Crystal record: LiFeWO4 (P4322)

The starting structure is that of LiFeSbO4 (P4322), with Sb replaced by W.

Method
VASP relaxed the atoms and the lattice in PBE+U, with PBE PAW potentials (Li_sv, O, Fe_pv, W_sv), a 520 eV cutoff, Gaussian smearing of 0.05 eV, U = 5.3 eV on Fe d, U = 6.2 eV on W d and 4×4×3 k-points along the computed cell's own vectors. r2SCAN was run once at that geometry, with no U, from the same starting spins. The spins are collinear and spin–orbit coupling is left out, so no moment has an orbital part. An atom's moment is the part within a sphere round it, so the atoms' moments needn't add up to the cell's. In a test, such moments on V to Ni lay typically 0.2 to 0.4 μB from measured ordered moments. In a test, a search of spin orders like the one below ended with antiparallel spins for three in four known antiferromagnets, and with parallel ones for seven in eight ferromagnets.

Computing times, on virtual CPUs of a shared Intel Xeon server
Method | k-points | Work | Runs | Total CPU time
PBE+U (VASP) | 4×4×3 | 1 cell of 28 atoms, relaxed | 9 | 13 h
r2SCAN (VASP) | 4×4×3 | 1 cell of 28 atoms, fixed geometry | 1 | 53 min
A total includes any relaxation, mostly from another method's geometry, and further runs for band edges, spin states, other properties or references, whose cells and meshes can differ.

A machine-learned potential finds that the relaxed structure, once disturbed, distorts and gains about 7 meV per atom or more. The PBE+U formation energy is against the pure elements, each relaxed by the same method but with no U on Fe or W. It includes the fitted corrections of Wang et al. (2021) that the Materials Project uses: −0.687 eV for each O, −2.256 eV for each Fe and −4.438 eV for each W. In a test on known compounds, such values lay typically 0.05 eV per atom from measured enthalpies, and over 0.18 in one case of ten. It doesn't show whether the crystal is stable against other compounds.

Results
Net spin moment of the 28-atom cell: PBE+U gives 12.00 μB, r2SCAN gives 12.00 μB
Formation energy: PBE+U gives −2.022 eV/atom
Volume: PBE+U gives 11.87 Å³ per atom

In PBE+U the state given has antiparallel spins that don't cancel, and a gap at the computed k-points. Its spins started with sizes of 5 μB on Fe and 0.6 μB on W. The crystal was first relaxed from a start with parallel spins, and two other patterns of signs were then tried at that geometry. The lower lay 26 meV per atom of Fe or W below the first state, so it was relaxed in its turn and is the one given. The first had parallel spins, with a net moment of 20.00 μB for this cell. An order that wasn't tried may lie lower. The relaxation kept the symmetry of the atoms and their starting spins. Any distortions of under 0.02 Å were then averaged out.

Structure
The crystal is tetragonal, P4322 (No. 95), with a = 6.211 Å, c = 8.613 Å. These and the sites are of the conventional cell, and the computed one has 28 atoms.

Element | Site | Position | Spin moment in PBE+U (μB) | Spin moment in r2SCAN (μB)
Li | 4b | 1/2, 0.2841, 0 | 0.00 | 0.00
O | 8d | 0.4767, 0.2280, 0.2514 | 0.01 | 0.06
O | 8d | 0.2259, 0.0184, 0.0146 | 0.01 | 0.04
Fe | 4c | 0.2540, 0.2540, 0.6250 | 3.70 | 3.58
W | 4a | 0, 0.2652, 0 | −0.82 | −0.82